Relaxed structures: CdO

In CdO, a fraction x of the Cd atoms was replaced by Zn. Every composition used one cell of 8 atoms with 4 of these sites, and the atoms and the lattice relaxed.

ZnCd3O4 (Pm-3m), unstable to distortion according to a learned potential, relaxed in PBE (VASP):
{"group": "Pm-3m", "cell": {"a": 4.697}, "sites": [["Cd", "3c", 0, 0.5, 0.5], ["O", "1b", 0.5, 0.5, 0.5], ["O", "3d", 0, 0, 0.5], ["Zn", "1a", 0, 0, 0]]}

ZnCdO2 (P4/mmm), relaxed in PBE (VASP):
{"group": "P4/mmm", "cell": {"a": 3.255, "c": 4.586}, "sites": [["Cd", "1d", 0.5, 0.5, 0.5], ["O", "1b", 0, 0, 0.5], ["O", "1c", 0.5, 0.5, 0], ["Zn", "1a", 0, 0, 0]]}

ZnCdO2 (P4/mmm), relaxed in PBE+D4 (CP2K):
{"group": "P4/mmm", "cell": {"a": 3.229, "c": 4.551}, "sites": [["Cd", "1d", 0.5, 0.5, 0.5], ["O", "1b", 0, 0, 0.5], ["O", "1c", 0.5, 0.5, 0], ["Zn", "1a", 0, 0, 0]]}

ZnO (Fm-3m), relaxed in PBE (VASP):
{"group": "Fm-3m", "cell": {"a": 4.339}, "sites": [["O", "4b", 0, 0, 0.5], ["Zn", "4a", 0, 0, 0]]}

ZnO (Fm-3m), relaxed in PBE+D4 (CP2K):
{"group": "Fm-3m", "cell": {"a": 4.306}, "sites": [["O", "4b", 0, 0, 0.5], ["Zn", "4a", 0, 0, 0]]}
